Computed properties of LiYRhAs (F-43m)

This crystal was modelled from LiYRhSb (F-43m) by replacing Sb by As.

How was it computed?
We optimised the atoms and lattice with plane-wave r2SCAN in VASP, keeping the symmetry. We then ran the hybrid HSE06 (VASP) on the result.

Computing times, on virtual CPUs of a shared Intel Xeon server
Method | k-points | One run
r2SCAN (VASP) | 8×8×8 | not given
SCAN (GPAW) | 8×8×8 | 77 s on 2 CPUs
TM (VASP) | 8×8×8 | not given
r2SCAN50 (VASP) | 5×5×5 | not given
HSE06 (VASP) | 5×5×5 | not given
PBEsol+DMFT (w2dynamics) | 16×16×16 | not given
One run is the wall time to compute the 4-atom cell from scratch, at fixed geometry with those k-points, plus any analysis of its bands, orbitals and charges, which differs between methods. DMFT's k-points and times are for primitive cells, which can have fewer atoms, and one run covers its bands and all the iterations of its loop.

In a related crystal, the electron mobility at 300 K (mean over directions) still moved with a denser mesh of phonons and another sample of states. A mobility here is the drift mobility that phonons alone allow, with no impurities, defects or alloy disorder; a Hall mobility can be 0.6 to 2 times that. It is from the Boltzmann equation at the r2SCAN geometry, with bands fitted to a separate HSE06 run and spin–orbit coupling added. The phonons and couplings are PBEsol's, as the program for them takes no meta-GGA. The phonons are adjusted to match the speeds of sound and zone-centre vibrations of r2SCAN (VASP), and PBEsol's permittivity is lowered by a rule tuned to measured ones. In tests with r2SCAN the mobility was 0.7 to 1.2 times the highest measured one for the purest crystals (Si, Ge, GaAs and InP). Across 33 crystals this ratio was typically 1.3, as it was with PBEsol, and between 0.8 and 5 in four cases out of five. A change of under about 10% can be numerical.

Where are the atoms?
The crystal is cubic (F-43m). Its primitive cell in JSON:
{"lattice_angstrom": [[0.0, 3.2006, 3.2006], [3.2006, 0.0, 3.2006], [3.2006, 3.2006, 0.0]], "species": ["Li", "Y", "Rh", "As"], "fractional": [[0.0, 0.0, 0.0], [0.75, 0.75, 0.75], [0.5, 0.5, 0.5], [0.25, 0.25, 0.25]]}

What is known of its stability?
At 0 K, r2SCAN finds no imaginary vibration at the zone centre.

What does the calculation predict?
Band gap (eV): r2SCAN gives 0.57, HSE06 gives 0.81
Formation energy (eV/atom): r2SCAN gives −0.877
Volume per atom (Å³): r2SCAN gives 16.39
Electron mobility at 300 K (mean over directions), in cm²/(V s): r2SCAN gives 52.1

In r2SCAN the gap is indirect; the conduction edge is mainly As s, Y s and Rh s. r2SCAN50 typically makes a semiconductor's gap 2.2 eV too wide. The hybrid r2SCAN50 in the program VASP disagrees on the band gap, giving 2.49 eV. Local-orbital vdW-DF in the program SIESTA disagrees on the band gap, giving 0.00 eV. Dynamical mean-field theory (PBEsol+DMFT in w2dynamics; U = 4.5 eV and J = 0.67 eV on Rh d; a static U of 2 eV on As p) describes the paramagnet at 600 K. Such results depend on U and J, and a gap is typically 0.6 eV off. The paramagnet is an insulator, whose states are 39% Rh d just below the gap and 21% just above. It has a gap of about 0.3 eV and no large unscreened d moment.